Relaxed structures: TaAsO

In TaAsO, every O atom was replaced by S or Se. Each began in the structure of TaAsO, and the atoms and the lattice relaxed within its symmetry.

TaAsO (P21/c), relaxed in TM (VASP):
{"group": "P2_1/c", "cell": {"a": 6.086, "b": 5.66, "c": 5.388, "beta": 99.44}, "sites": [["As", "4e", 0.081, 0.7408, 0.5128], ["O", "4e", 0.4707, 0.153, 0.6671], ["Ta", "4e", 0.2811, 0.11, 0.3013]]}

TaAsO (P21/c), relaxed in HSE06 (our DFT code):
{"group": "P2_1/c", "cell": {"a": 6.04, "b": 5.672, "c": 5.439, "beta": 99.41}, "sites": [["As", "4e", 0.0792, 0.7392, 0.5104], ["O", "4e", 0.4672, 0.1549, 0.6609], ["Ta", "4e", 0.2819, 0.1093, 0.2985]]}

TaAsO (P21/c), relaxed in HISS (our DFT code):
{"group": "P2_1/c", "cell": {"a": 5.991, "b": 5.67, "c": 5.44, "beta": 99.36}, "sites": [["As", "4e", 0.0795, 0.7379, 0.5083], ["O", "4e", 0.4646, 0.1548, 0.6605], ["Ta", "4e", 0.2807, 0.1076, 0.2977]]}

TaAsS (P21/c), relaxed in r2SCAN (our DFT code):
{"group": "P2_1/c", "cell": {"a": 6.32, "b": 6.464, "c": 5.553, "beta": 96.69}, "sites": [["As", "4e", 0.0796, 0.7278, 0.4977], ["S", "4e", 0.4174, 0.108, 0.724], ["Ta", "4e", 0.2395, 0.0723, 0.3079]]}

TaAsS (P21/c), relaxed in HSE06 (our DFT code):
{"group": "P2_1/c", "cell": {"a": 6.286, "b": 6.43, "c": 5.516, "beta": 95.79}, "sites": [["As", "4e", 0.0818, 0.7234, 0.4924], ["S", "4e", 0.417, 0.1053, 0.7252], ["Ta", "4e", 0.2377, 0.0748, 0.3084]]}

TaAsSe (Pbcm), relaxed in r2SCAN (our DFT code):
{"group": "Pbcm", "cell": {"a": 6.403, "b": 7.127, "c": 5.077}, "sites": [["As", "4c", 0.0643, 0.75, 0], ["Se", "4d", 0.3876, 0.0965, 0.75], ["Ta", "4d", 0.2233, 0.0403, 0.25]]}

TaAsSe (Pbcm), relaxed in TM (VASP):
{"group": "Pbcm", "cell": {"a": 6.312, "b": 7.137, "c": 5.036}, "sites": [["As", "4c", 0.0704, 0.75, 0], ["Se", "4d", 0.3864, 0.098, 0.75], ["Ta", "4d", 0.2208, 0.043, 0.25]]}

TaAsSe (Pbcm), relaxed in HSE06 (our DFT code):
{"group": "Pbcm", "cell": {"a": 6.332, "b": 7.156, "c": 5.042}, "sites": [["As", "4c", 0.0665, 0.75, 0], ["Se", "4d", 0.3859, 0.0976, 0.75], ["Ta", "4d", 0.2212, 0.0403, 0.25]]}

TaAsSe (Pbcm), relaxed in HISS (our DFT code):
{"group": "Pbcm", "cell": {"a": 6.315, "b": 7.132, "c": 5.026}, "sites": [["As", "4c", 0.0654, 0.75, 0], ["Se", "4d", 0.3857, 0.0978, 0.75], ["Ta", "4d", 0.2213, 0.0396, 0.25]]}
